Relaxed structures: Hf4N3

The amount of Bi in Hf4N3 was varied, by putting it in place of one Hf atom (5-fold site) in cells of 35, 14 and 7 atoms. In each cell the atoms and the lattice relaxed.

Bi substituting for Hf (5-fold site) in Hf4N3 (I4/mmm), 5% Bi, relaxed in PBEsol (VASP):
{"group": "I4", "cell": {"a": 10.144, "c": 9.007}, "sites": [["Bi", "2a", 0, 0, 0.6948], ["Hf", "2a", 0, 0, 0.2565], ["Hf", "4b", 0, 0.5, 0.0014], ["Hf", "8c", 0.0931, 0.7037, 0.2639], ["Hf", "8c", 0.0975, 0.1956, 0.9977], ["Hf", "8c", 0.0994, 0.7014, 0.7398], ["Hf", "8c", 0.1055, 0.2056, 0.5019], ["N", "2a", 0, 0, 0.023], ["N", "4b", 0, 0.5, 0.2511], ["N", "8c", 0.1, 0.6961, 0.5005], ["N", "8c", 0.1031, 0.1976, 0.2505], ["N", "8c", 0.1094, 0.2189, 0.7509]]}

Bi substituting for Hf (5-fold site) in Hf4N3 (I4/mmm), 12.5% Bi, relaxed in PBEsol (VASP):
14
Lattice="-2.3012 2.3012 -4.5165 2.3012 -2.3012 -4.5165 -4.6008 -4.6008 0" pbc="T T T"
N 0 0 -8.791
N -2.302 -4.452 -6.789
N -4.452 -2.302 -6.789
N -0.149 -2.299 -6.789
N -2.299 -0.149 -6.789
Hf 0 0 -6.724
Hf -2.3 -2.3 -6.628
Hf -2.241 -4.647 -4.515
Hf 0.046 -2.36 -4.515
N -2.3 -2.3 -4.51
Hf -4.647 -2.241 -4.515
Hf -2.36 0.046 -4.515
Bi 0 0 -2.573
Hf -2.3 -2.3 -2.337

Bi substituting for Hf (5-fold site) in Hf4N3 (I4/mmm), 25% Bi, relaxed in PBEsol (VASP):
7
Lattice="4.7154 0 0 0 4.7154 0 -2.3577 -2.3577 4.4936" pbc="T T T"
Hf 2.358 0 0.005
Hf 0 2.358 0.005
N 0 0 0.2
Bi 2.358 2.358 1.819
Hf 0 0 2.283
N 2.358 0 2.337
N 0 2.358 2.337
